Relaxed structures: TiMo2Al2

Biaxial strain was applied to TiMo2Al2 in the (110) plane. Positive strain is tensile. Indices refer to the conventional cell of the ordered crystal (P4/mbm). The atoms and the rest of the lattice relaxed, so that the only stress is the imposed one.

TiMo2Al2 (P4/mbm), relaxed in PBEsol:
{"group": "P4/mbm", "cell": {"a": 6.727, "c": 3.368}, "sites": [["Al", "4g", 0.1284, 0.3716, 0], ["Mo", "4h", 0.1725, 0.6725, 0.5], ["Ti", "2a", 0, 0, 0]]}

TiMo2Al2 (P4/mbm), relaxed in HSE06:
{"group": "P4/mbm", "cell": {"a": 6.712, "c": 3.388}, "sites": [["Al", "4g", 0.1278, 0.3722, 0], ["Mo", "4h", 0.1737, 0.6737, 0.5], ["Ti", "2a", 0, 0, 0]]}

TiMo2Al2 (P4/mbm), relaxed in HSEsol:
{"group": "P4/mbm", "cell": {"a": 6.672, "c": 3.368}, "sites": [["Al", "4g", 0.1279, 0.3721, 0], ["Mo", "4h", 0.1737, 0.6737, 0.5], ["Ti", "2a", 0, 0, 0]]}

TiMo2Al2 (P4/mbm), -1.2% biaxial strain in the (110) plane, relaxed in r2SCAN:
{"group": "Cmmm", "cell": {"a": 9.435, "b": 9.619, "c": 3.351}, "sites": [["Al", "4g", 0.1282, 0.5, 0], ["Al", "4i", 0, 0.1272, 0], ["Mo", "4h", 0.1727, 0, 0.5], ["Mo", "4j", 0, 0.3263, 0.5], ["Ti", "4e", 0.25, 0.25, 0]]}

TiMo2Al2 (P4/mbm), -1.2% biaxial strain in the (110) plane, relaxed in PBEsol:
{"group": "Cmmm", "cell": {"a": 9.399, "b": 9.587, "c": 3.328}, "sites": [["Al", "4g", 0.1287, 0.5, 0], ["Al", "4i", 0, 0.1278, 0], ["Mo", "4h", 0.1721, 0, 0.5], ["Mo", "4j", 0, 0.3269, 0.5], ["Ti", "4e", 0.25, 0.25, 0]]}

TiMo2Al2 (P4/mbm), -1.2% biaxial strain in the (110) plane, relaxed in HSE06:
{"group": "Cmmm", "cell": {"a": 9.378, "b": 9.556, "c": 3.348}, "sites": [["Al", "4g", 0.1282, 0.5, 0], ["Al", "4i", 0, 0.1272, 0], ["Mo", "4h", 0.1734, 0, 0.5], ["Mo", "4j", 0, 0.3258, 0.5], ["Ti", "4e", 0.25, 0.25, 0]]}

TiMo2Al2 (P4/mbm), -2.4% biaxial strain in the (110) plane, relaxed in r2SCAN:
{"group": "Cmmm", "cell": {"a": 9.32, "b": 9.693, "c": 3.31}, "sites": [["Al", "4g", 0.1285, 0.5, 0], ["Al", "4i", 0, 0.1266, 0], ["Mo", "4h", 0.1723, 0, 0.5], ["Mo", "4j", 0, 0.3258, 0.5], ["Ti", "4e", 0.25, 0.25, 0]]}

TiMo2Al2 (P4/mbm), -2.4% biaxial strain in the (110) plane, relaxed in PBEsol:
{"group": "Cmmm", "cell": {"a": 9.285, "b": 9.665, "c": 3.287}, "sites": [["Al", "4g", 0.1289, 0.5, 0], ["Al", "4i", 0, 0.1272, 0], ["Mo", "4h", 0.1716, 0, 0.5], ["Mo", "4j", 0, 0.3264, 0.5], ["Ti", "4e", 0.25, 0.25, 0]]}

TiMo2Al2 (P4/mbm), -2.4% biaxial strain in the (110) plane, relaxed in HSE06:
{"group": "Cmmm", "cell": {"a": 9.264, "b": 9.627, "c": 3.307}, "sites": [["Al", "4g", 0.1285, 0.5, 0], ["Al", "4i", 0, 0.1265, 0], ["Mo", "4h", 0.173, 0, 0.5], ["Mo", "4j", 0, 0.3253, 0.5], ["Ti", "4e", 0.25, 0.25, 0]]}

TiMo2Al2 (P4/mbm), -3.6% biaxial strain in the (110) plane, relaxed in r2SCAN:
{"group": "Cmmm", "cell": {"a": 9.206, "b": 9.772, "c": 3.269}, "sites": [["Al", "4g", 0.1287, 0.5, 0], ["Al", "4i", 0, 0.1261, 0], ["Mo", "4h", 0.1718, 0, 0.5], ["Mo", "4j", 0, 0.3253, 0.5], ["Ti", "4e", 0.25, 0.25, 0]]}

TiMo2Al2 (P4/mbm), -3.6% biaxial strain in the (110) plane, relaxed in PBEsol:
{"group": "Cmmm", "cell": {"a": 9.171, "b": 9.751, "c": 3.247}, "sites": [["Al", "4g", 0.1291, 0.5, 0], ["Al", "4i", 0, 0.1268, 0], ["Mo", "4h", 0.1711, 0, 0.5], ["Mo", "4j", 0, 0.3259, 0.5], ["Ti", "4e", 0.25, 0.25, 0]]}

TiMo2Al2 (P4/mbm), -3.6% biaxial strain in the (110) plane, relaxed in HSE06:
{"group": "Cmmm", "cell": {"a": 9.15, "b": 9.701, "c": 3.266}, "sites": [["Al", "4g", 0.1287, 0.5, 0], ["Al", "4i", 0, 0.1259, 0], ["Mo", "4h", 0.1726, 0, 0.5], ["Mo", "4j", 0, 0.3248, 0.5], ["Ti", "4e", 0.25, 0.25, 0]]}

TiMo2Al2 (P4/mbm), -3.6% biaxial strain in the (110) plane, relaxed in HSEsol:
{"group": "Cmmm", "cell": {"a": 9.094, "b": 9.644, "c": 3.248}, "sites": [["Al", "4g", 0.1288, 0.5, 0], ["Al", "4i", 0, 0.126, 0], ["Mo", "4h", 0.1726, 0, 0.5], ["Mo", "4j", 0, 0.3248, 0.5], ["Ti", "4e", 0.25, 0.25, 0]]}

TiMo2Al2 (P4/mbm), -3.6% biaxial strain in the (110) plane, other dimensions held, relaxed in r2SCAN:
{"group": "Cmmm", "cell": {"a": 9.206, "b": 9.549, "c": 3.269}, "sites": [["Al", "4g", 0.1284, 0.5, 0], ["Al", "4i", 0, 0.1267, 0], ["Mo", "4h", 0.1725, 0, 0.5], ["Mo", "4j", 0, 0.3259, 0.5], ["Ti", "4e", 0.25, 0.25, 0]]}

TiMo2Al2 (P4/mbm), -3.6% biaxial strain in the (110) plane, other dimensions held, relaxed in PBEsol:
{"group": "Cmmm", "cell": {"a": 9.171, "b": 9.513, "c": 3.247}, "sites": [["Al", "4g", 0.1288, 0.5, 0], ["Al", "4i", 0, 0.1273, 0], ["Mo", "4h", 0.1719, 0, 0.5], ["Mo", "4j", 0, 0.3264, 0.5], ["Ti", "4e", 0.25, 0.25, 0]]}

TiMo2Al2 (P4/mbm), -3.6% biaxial strain in the (110) plane, other dimensions held, relaxed in HSE06:
{"group": "Cmmm", "cell": {"a": 9.15, "b": 9.492, "c": 3.266}, "sites": [["Al", "4g", 0.1284, 0.5, 0], ["Al", "4i", 0, 0.1266, 0], ["Mo", "4h", 0.1731, 0, 0.5], ["Mo", "4j", 0, 0.3253, 0.5], ["Ti", "4e", 0.25, 0.25, 0]]}
